Relaxed structures: GeS2

In GeS2, one S atom in 24 (site 7 of 12) was replaced by Se, Br or Te. All runs used one cell of 36 atoms, in which the atoms and the lattice relaxed.

Se substituting for S (site 7 of 12) in GeS2 (Pc), 1 in 24, relaxed in PBEsol:
36
Lattice="-6.751 0.0046 -0.7095 2.6327 0.0452 -6.2604 -0.0008 -22.6387 0.1623" pbc="T T T"
Ge -4.145 -22.293 -6.674
S -1.813 -4.41 -6.68
Ge -0.731 -11.547 -6.47
S -3.304 -20.258 -6.33
S -1.155 -17.086 -6.271
S 1.553 -6.749 -6.32
S -2.575 -1.112 -6.225
Se 0.238 -13.677 -6.147
S 2.205 -16.897 -5.917
S 0.791 -10.04 -5.841
S -2.695 -11.256 -5.448
Ge -2.978 -16.666 -5.057
S 0.655 -0.043 -5.119
Ge 0.39 -17.285 -4.676
Ge -4.28 -19.779 -4.378
S -3.069 -14.607 -4.217
Ge -0.88 -14.15 -4.11
S 0.287 -19.316 -3.769
Ge -5.455 -0.269 -3.707
S -3.197 -18.103 -3.367
S -4.594 -2.299 -3.386
Ge -2.073 -10.998 -3.326
S -2.416 -5.567 -3.314
S 0.165 -15.809 -3.023
S -1.207 -8.968 -3.011
S 0.96 -5.696 -2.956
S -3.908 -21.43 -2.916
S -0.548 -12.482 -2.648
S -4.035 -11.319 -2.319
Ge -4.241 -5.924 -2.083
S -0.664 -22.558 -1.828
Ge -0.867 -5.335 -1.729
Ge -5.561 -2.805 -1.435
S -4.366 -7.959 -1.186
Ge -2.19 -8.454 -1.069
S -0.987 -3.301 -0.826

Br substituting for S (site 7 of 12) in GeS2 (Pc), 1 in 24, spin-polarized, relaxed in PBEsol:
36
Lattice="-6.7383 0.0194 -0.7727 2.5747 0.2255 -6.3205 -0.0137 -22.9247 0.8054" pbc="T T T"
S -2.606 -0.95 -6.228
Ge -4.21 -22.425 -5.973
S 0.693 -9.776 -5.828
S -1.249 -17.442 -5.677
Br 0.161 -14.095 -5.711
S -3.351 -20.403 -5.586
S -2.776 -11.252 -5.411
S 2.091 -17.178 -5.305
S 0.608 0.093 -4.965
Ge -3.072 -16.877 -4.534
Ge 0.276 -17.5 -4.05
S -3.136 -14.712 -3.962
Ge -4.366 -19.91 -3.664
Ge -0.98 -14.313 -3.651
Ge -5.458 -0.144 -3.625
S -2.335 -5.523 -3.362
S -4.509 -2.14 -3.353
Ge -2.148 -10.978 -3.32
S 0.185 -19.462 -3.005
S -1.16 -9.007 -2.986
S 1.04 -5.633 -2.971
S -3.332 -18.149 -2.726
S 0.011 -15.926 -2.475
S -0.606 -12.454 -2.523
S -4.096 -11.262 -2.321
S -3.986 -21.524 -2.168
Ge -4.169 -5.888 -2.148
Ge -0.804 -5.307 -1.76
Ge -5.506 -2.77 -1.448
S -4.32 -7.918 -1.257
Ge -2.15 -8.441 -1.062
S -0.693 -22.812 -1.011
S -0.937 -3.269 -0.854
S -4.38 -4.428 -0.47
Ge -3.352 -11.615 -0.195
S -1.033 -6.759 -0.091

Te substituting for S (site 7 of 12) in GeS2 (Pc), 1 in 24, relaxed in PBEsol:
36
Lattice="-6.7451 0.0121 -0.6884 2.6498 0.1223 -6.2579 -0.0079 -22.7224 0.4362" pbc="T T T"
Ge -4.131 -22.294 -6.33
S -2.535 -1.013 -6.167
Te 0.507 -13.764 -6.1
S -3.312 -20.254 -5.959
S -1.237 -17.209 -5.954
S 0.816 -9.912 -5.77
S 2.097 -16.939 -5.614
S -2.619 -11.3 -5.379
S 0.676 -0.004 -5.075
Ge -3.046 -16.689 -4.76
Ge 0.305 -17.365 -4.344
S -3.072 -14.589 -4.051
Ge -4.31 -19.798 -4.014
Ge -0.856 -14.204 -3.94
Ge -5.431 -0.221 -3.639
S 0.24 -19.393 -3.438
Ge -2.034 -10.995 -3.255
S -2.404 -5.534 -3.294
S -4.557 -2.246 -3.329
S -3.284 -18.073 -3.026
S -1.157 -8.968 -2.954
S 0.969 -5.666 -2.942
S 0.061 -15.862 -2.723
S -3.914 -21.446 -2.558
S -0.549 -12.495 -2.494
S -4.002 -11.267 -2.253
Ge -4.221 -5.897 -2.055
Ge -0.853 -5.307 -1.712
S -0.66 -22.616 -1.515
Ge -5.531 -2.779 -1.387
S -4.344 -7.941 -1.184
Ge -2.168 -8.432 -1.031
S -0.964 -3.272 -0.808
S -4.413 -4.432 -0.384
Ge -3.291 -11.605 -0.158
S -1.069 -6.756 -0.037
